Relaxed structures: GaAlP2

The amount of Zn in GaAlP2 was varied, by putting it in place of one Al atom (site 3 of 4) in cells of 32 and 16 atoms. In each cell the atoms and the lattice relaxed.

GaAlP2 (Pm), relaxed in PBEsol (VASP):
{"group": "Pm", "cell": {"a": 7.72, "b": 3.86, "c": 10.893, "beta": 90.0}, "sites": [["Al", "1a", 0, 0, 0.9998], ["Al", "1b", 0.2502, 0.5, 0.2503], ["Al", "1b", 0.7497, 0.5, 0.7498], ["Al", "1b", 0.7498, 0.5, 0.2504], ["Ga", "1a", 0.0006, 0, 0.5004], ["Ga", "1a", 0.4993, 0, 0.9996], ["Ga", "1a", 0.4995, 0, 0.5003], ["Ga", "1b", 0.2507, 0.5, 0.7495], ["P", "1a", 0.2502, 0, 0.3754], ["P", "1a", 0.2503, 0, 0.8743], ["P", "1a", 0.7494, 0, 0.8749], ["P", "1a", 0.7498, 0, 0.3758], ["P", "1b", 0.0002, 0.5, 0.1252], ["P", "1b", 0.0006, 0.5, 0.6251], ["P", "1b", 0.4997, 0.5, 0.6247], ["P", "1b", 0.4999, 0.5, 0.1246]]}

Zn substituting for Al (site 3 of 4) in GaAlP2 (Pm), 12.5% Zn, relaxed in PBEsol (VASP):
32
Lattice="0 -7.6982 0 7.6658 0 0 -0.0001 3.8491 10.9604" pbc="T T T"
P 0.006 -5.774 1.38
P 3.827 -5.774 1.373
P 3.834 -1.925 1.351
P 7.663 -1.925 1.357
Al 1.917 -1.925 2.728
Al 5.748 -1.925 2.742
Al 1.917 -5.774 2.757
Al 5.748 -5.774 2.751
P 1.918 -3.839 4.107
P 5.748 -3.846 4.125
P 1.918 -0.01 4.107
P 5.748 -0.003 4.125
Ga 0.011 -3.859 5.496
Ga 3.822 -3.859 5.495
Ga 0.011 0.01 5.496
Ga 3.822 0.01 5.495
P 3.834 -1.925 6.847
P 3.848 1.925 6.844
P 7.653 1.925 6.848
P 7.665 -1.925 6.852
Ga 1.921 -1.925 8.214
Al 5.745 -1.925 8.243
Ga 1.922 1.925 8.211
Zn 5.747 1.925 8.232
P 5.745 -3.864 9.576
P 1.919 -3.85 9.58
P 1.919 0.001 9.58
P 5.745 0.015 9.576
Ga 3.85 -3.841 10.947
Ga 3.85 -0.008 10.947
Al 7.648 -3.841 10.952
Al 7.648 -0.008 10.952

Zn substituting for Al (site 3 of 4) in GaAlP2 (Pm), 25% Zn, relaxed in PBEsol (VASP):
16
Lattice="0 -3.8334 0 -7.6152 0 0.0023 0.003 0 -11.0421" pbc="T T T"
P -3.808 -1.917 -9.669
P 0.003 -1.917 -9.662
Al -5.709 -1.917 -8.278
Al -1.903 -1.917 -8.27
P -5.707 0 -6.91
P -1.903 0 -6.885
Ga -7.597 0 -5.499
Ga -3.82 0 -5.501
P -3.795 -1.917 -4.151
P -0.011 -1.917 -4.148
Ga -5.705 -1.917 -2.758
Zn -1.905 -1.917 -2.748
P -5.709 0 -1.391
P -1.911 0 -1.398
Ga -3.782 0 -0.008
Al -0.024 0 -0.003
